Computed properties of TaCoCuAl (F-43m)

TaCoCuAl was derived from TaIrCuAl (F-43m) by replacing Ir by Co.

How was it computed?
Structure relaxed by r2SCAN in the program VASP. Also run on that structure: the hybrid HSE06 (VASP). Relaxed separately: mBEEF (VASP).

Computing times, on virtual CPUs of a shared AMD EPYC server
Method | k-points | One run
r2SCAN (VASP) | 10×10×10 | not given
mBEEF (VASP) | 10×10×10 | not given
HSE06 (VASP) | 6×6×6 | not given
B3PW91 (VASP) | 4×4×4 | not given
PBEsol+DMFT (w2dynamics) | 18×18×18 | 5.9 min on 8 CPUs
One run is the wall time to compute the 4-atom cell from scratch, at fixed geometry with those k-points, plus any analysis of its bands, orbitals and charges, which differs between methods. Semilocal runs correct the energies, forces and stresses of B3PW91 (VASP) for a coarse k-mesh, and a single run's time leaves them out. DMFT's k-points and times are for primitive cells, which can have fewer atoms, and one run covers its bands and all the iterations of its loop.

The properties listed below are for a state with no moment on Co. The thermal expansion is from quasi-harmonic theory to first order, for the perfect crystal. Against 74 measured crystals, r2SCAN's mean coefficient was typically 10% off, and one time in ten 30% or more. PBEsol's was no worse, at 9% and 21%. The phonons were computed in supercells, with k-meshes of their own. mBEEF is a meta-GGA that was fitted to molecules, solids and adsorption together. mBEEF typically makes a semiconductor's gap 0.5 eV too narrow.

What does the calculation predict?
Method | Band gap (eV) | Formation energy (eV/atom) | Volume per atom (Å³) | Mean linear thermal expansion coefficient at 300 K (10⁻⁶/K)
r2SCAN | 0.11 | −0.259 | 13.23 | 8.84
HSE06 | 0.44 | n/a | n/a | n/a
mBEEF | 0.10 | −0.309 | 12.96 | n/a

The hybrid B3PW91 in the program VASP disagrees on the band gap, giving 0.84 eV. Dynamical mean-field theory (PBEsol+DMFT in w2dynamics; U = 7.3 eV and J = 0.88 eV on Co d) describes the paramagnet at 600 K. Such results depend on U and J. The paramagnet is a semimetal, or has a gap too narrow to survive at this temperature. It has no large unscreened d moment.

What is known of its stability?
At 0 K, r2SCAN finds no imaginary vibration at the zone centre.

Where are the atoms?
The crystal is cubic (F-43m). Its primitive cell in JSON:
{"lattice_angstrom": [[0.0, 2.9797, 2.9797], [2.9797, 0.0, 2.9797], [2.9797, 2.9797, 0.0]], "species": ["Al", "Cu", "Ta", "Co"], "fractional": [[0.5, 0.5, 0.5], [0.25, 0.25, 0.25], [0.0, 0.0, 0.0], [0.75, 0.75, 0.75]]}